Relaxed structures: Hf4Ti3C2N5

The amount of Bi in Hf4Ti3C2N5 was varied, by putting it in place of one Hf atom (site 2 of 4) in cells of 42 and 14 atoms. In each cell the atoms and the lattice relaxed.

Hf4Ti3C2N5 (R3m), relaxed in PBEsol (our DFT code):
{"group": "R3m", "cell": {"a": 3.131, "c": 53.241}, "sites": [["C", "3a", 0, 0, 0.357], ["C", "3a", 0, 0, 0.5016], ["Hf", "3a", 0, 0, 0.1438], ["Hf", "3a", 0, 0, 0.2876], ["Hf", "3a", 0, 0, 0.4262], ["Hf", "3a", 0, 0, 0.571], ["N", "3a", 0, 0, 0.0695], ["N", "3a", 0, 0, 0.214], ["N", "3a", 0, 0, 0.6446], ["N", "3a", 0, 0, 0.7841], ["N", "3a", 0, 0, 0.9294], ["Ti", "3a", 0, 0, 0.002], ["Ti", "3a", 0, 0, 0.7123], ["Ti", "3a", 0, 0, 0.8569]]}

Hf4Ti3C2N5 (R3m), relaxed in mBEEF (VASP):
{"group": "R3m", "cell": {"a": 3.132, "c": 53.321}, "sites": [["C", "3a", 0, 0, 0.3569], ["C", "3a", 0, 0, 0.5014], ["Hf", "3a", 0, 0, 0.144], ["Hf", "3a", 0, 0, 0.2873], ["Hf", "3a", 0, 0, 0.4265], ["Hf", "3a", 0, 0, 0.5711], ["N", "3a", 0, 0, 0.0703], ["N", "3a", 0, 0, 0.2145], ["N", "3a", 0, 0, 0.644], ["N", "3a", 0, 0, 0.784], ["N", "3a", 0, 0, 0.9293], ["Ti", "3a", 0, 0, 0.0021], ["Ti", "3a", 0, 0, 0.7122], ["Ti", "3a", 0, 0, 0.8566]]}

Bi substituting for Hf (site 2 of 4) in Hf4Ti3C2N5 (R3m), 8.33% Bi, relaxed in PBEsol (our DFT code):
42
Lattice="-0.0001 -5.4548 0.0002 -4.7239 -2.7275 -0.0002 1.5735 -0.9084 -17.894" pbc="T T T"
N -3.15 -7.272 -16.704
N -1.576 -4.545 -16.704
N -0.002 -1.817 -16.704
Hf -3.151 -5.454 -15.468
Hf 0 -5.453 -15.45
Hf -1.576 -2.728 -15.45
N -1.575 -6.364 -14.135
N -3.15 -3.634 -14.135
N -0.003 -3.637 -14.135
Hf -3.151 -7.258 -12.803
Hf -1.589 -4.552 -12.803
Hf 0.012 -1.825 -12.803
N -0.001 -5.454 -11.555
N -1.576 -2.727 -11.555
N -3.15 -5.454 -11.529
Ti -1.61 -6.344 -10.313
Ti -3.15 -3.677 -10.312
Ti 0.035 -3.616 -10.311
C -3.149 -7.349 -9.113
C -1.509 -4.508 -9.113
C -0.067 -1.78 -9.112
Bi -3.149 -5.455 -7.817
Hf 0 -5.455 -7.736
Hf -1.575 -2.727 -7.736
N -1.493 -6.411 -6.179
N -0.082 -3.684 -6.179
N -3.149 -3.542 -6.179
Hf -3.149 -7.258 -4.909
Hf -1.588 -4.553 -4.909
Hf 0.013 -1.826 -4.907
N -3.149 -5.455 -3.653
N 0 -5.453 -3.682
N -1.576 -2.729 -3.682
Ti -1.581 -6.361 -2.396
Ti -3.149 -3.64 -2.397
Ti 0.003 -3.635 -2.397
C -3.15 -7.272 -1.234
C -1.576 -4.546 -1.234
C 0.001 -1.819 -1.235
Ti -3.148 -5.456 -0.081
Ti 0.001 -5.452 -0.091
Ti -1.576 -2.729 -0.091

Bi substituting for Hf (site 2 of 4) in Hf4Ti3C2N5 (R3m), 8.33% Bi, relaxed in r2SCAN (our DFT code):
42
Lattice="-0.0002 -5.4958 0.0002 -4.7595 -2.7481 -0.0002 1.5853 -0.9153 -18.0131" pbc="T T T"
N -3.174 -7.326 -16.786
N -1.588 -4.58 -16.786
N -0.001 -1.831 -16.785
Hf -3.175 -5.495 -15.574
Hf 0 -5.495 -15.55
Hf -1.588 -2.748 -15.55
N -1.586 -6.412 -14.229
N -3.174 -3.661 -14.229
N -0.003 -3.664 -14.229
Hf -3.175 -7.305 -12.882
Hf -1.607 -4.59 -12.882
Hf 0.018 -1.843 -12.882
N -0.001 -5.496 -11.656
N -1.587 -2.747 -11.656
N -3.174 -5.495 -11.618
Ti -1.639 -6.382 -10.372
Ti -3.174 -3.724 -10.371
Ti 0.051 -3.633 -10.371
C -3.173 -7.401 -9.166
C -1.523 -4.543 -9.166
C -0.064 -1.795 -9.165
Bi -3.173 -5.496 -7.877
Hf -0.001 -5.496 -7.812
Hf -1.587 -2.748 -7.812
N -1.498 -6.463 -6.205
N -0.088 -3.715 -6.205
N -3.173 -3.562 -6.205
Hf -3.173 -7.317 -4.946
Hf -1.596 -4.585 -4.946
Hf 0.008 -1.837 -4.943
N -3.172 -5.497 -3.712
N 0 -5.494 -3.732
N -1.588 -2.749 -3.732
Ti -1.592 -6.409 -2.396
Ti -3.171 -3.666 -2.397
Ti 0.002 -3.665 -2.397
C -3.173 -7.327 -1.242
C -1.587 -4.58 -1.242
C 0.001 -1.832 -1.243
Ti -3.17 -5.497 -0.097
Ti 0 -5.492 -0.104
Ti -1.589 -2.75 -0.105

Bi substituting for Hf (site 2 of 4) in Hf4Ti3C2N5 (R3m), 8.33% Bi, relaxed in HSE06 (our DFT code):
42
Lattice="-0.0002 -5.4802 0.0002 -4.7459 -2.7403 -0.0002 1.5807 -0.9126 -17.9498" pbc="T T T"
N -3.165 -7.306 -16.743
N -1.583 -4.567 -16.743
N -0.002 -1.825 -16.743
Hf -3.166 -5.479 -15.532
Hf 0 -5.479 -15.498
Hf -1.583 -2.741 -15.498
N -1.581 -6.394 -14.183
N -3.165 -3.651 -14.183
N -0.003 -3.654 -14.183
Hf -3.166 -7.278 -12.835
Hf -1.608 -4.58 -12.835
Hf 0.024 -1.841 -12.835
N -3.165 -5.48 -11.562
N -0.001 -5.48 -11.607
N -1.583 -2.739 -11.607
Ti -1.646 -6.357 -10.332
Ti -3.166 -3.727 -10.331
Ti 0.063 -3.615 -10.331
C -3.164 -7.371 -9.145
C -1.527 -4.535 -9.145
C -0.056 -1.794 -9.144
Bi -3.164 -5.48 -7.847
Hf -0.001 -5.48 -7.787
Hf -1.582 -2.74 -7.787
N -1.497 -6.443 -6.179
N -0.085 -3.702 -6.18
N -3.164 -3.556 -6.18
Hf -3.164 -7.295 -4.924
Hf -1.593 -4.573 -4.924
Hf 0.009 -1.832 -4.918
N -3.163 -5.481 -3.684
N 0 -5.477 -3.705
N -1.585 -2.742 -3.706
Ti -1.592 -6.388 -2.382
Ti -3.16 -3.656 -2.383
Ti 0.004 -3.656 -2.383
C -3.164 -7.306 -1.237
C -1.583 -4.568 -1.237
C 0.001 -1.827 -1.24
Ti -3.159 -5.483 -0.101
Ti 0 -5.474 -0.111
Ti -1.587 -2.744 -0.111

Bi substituting for Hf (site 2 of 4) in Hf4Ti3C2N5 (R3m), 25% Bi, relaxed in PBEsol (our DFT code):
14
Lattice="-3.1424 0 0 1.5712 -2.7214 0 1.5712 0.9071 19.3186" pbc="T T T"
Ti 1.445 -2.649 0.054
N -1.697 -0.835 1.314
Hf -0.126 -1.742 2.574
N -0.126 0.072 3.908
Hf -1.697 -0.835 5.224
N -0.126 -1.742 6.474
Ti -0.126 0.072 7.82
C -1.697 -0.835 8.867
Bi -0.126 0.072 10.776
N -0.126 0.072 13.378
Hf 1.445 -0.835 14.357
N -0.126 -1.742 15.791
Ti -0.126 0.072 17.016
C 1.445 -0.835 18.195

Bi substituting for Hf (site 2 of 4) in Hf4Ti3C2N5 (R3m), 25% Bi, relaxed in r2SCAN (our DFT code):
14
Lattice="-3.166 0 0 1.583 -2.7419 0 1.583 0.914 19.5354" pbc="T T T"
Ti 1.456 -2.669 0.049
N -1.71 -0.841 1.344
Hf -0.127 -1.755 2.587
N -0.127 0.073 3.94
Hf -1.71 -0.841 5.269
N -0.127 -1.755 6.469
Ti -0.127 0.073 7.941
C -1.71 -0.841 8.892
Bi -0.127 0.073 10.961
N -0.127 0.073 13.571
Hf 1.456 -0.841 14.532
N -0.127 -1.755 15.978
Ti -0.127 0.073 17.22
C 1.456 -0.841 18.406

Bi substituting for Hf (site 2 of 4) in Hf4Ti3C2N5 (R3m), 25% Bi, relaxed in mBEEF (VASP):
14
Lattice="-3.1473 0 0 1.5736 -2.7256 0 1.5736 0.9085 19.4948" pbc="T T T"
Ti 1.447 -2.653 0.063
N -1.7 -0.836 1.36
Hf -0.126 -1.744 2.597
N -0.126 0.073 3.934
Hf -1.7 -0.836 5.246
N -0.126 -1.744 6.445
Ti -0.126 0.073 7.893
C -1.7 -0.836 8.86
Bi -0.126 0.073 10.884
N -0.126 0.073 13.571
Hf 1.447 -0.836 14.503
N -0.126 -1.744 15.964
Ti -0.126 0.073 17.192
C 1.447 -0.836 18.383

Bi substituting for Hf (site 2 of 4) in Hf4Ti3C2N5 (R3m), 25% Bi, relaxed in HSE06 (our DFT code):
14
Lattice="-3.1544 0 0 1.5772 -2.7318 0 1.5772 0.9106 19.4746" pbc="T T T"
Ti 1.451 -2.659 0.056
N -1.704 -0.838 1.319
Hf -0.127 -1.748 2.582
N -0.127 0.073 3.934
Hf -1.704 -0.838 5.25
N -0.127 -1.748 6.477
Ti -0.127 0.073 7.912
C -1.704 -0.838 8.885
Bi -0.127 0.073 10.879
N -0.127 0.073 13.527
Hf 1.451 -0.838 14.48
N -0.127 -1.748 15.946
Ti -0.127 0.073 17.169
C 1.451 -0.838 18.348
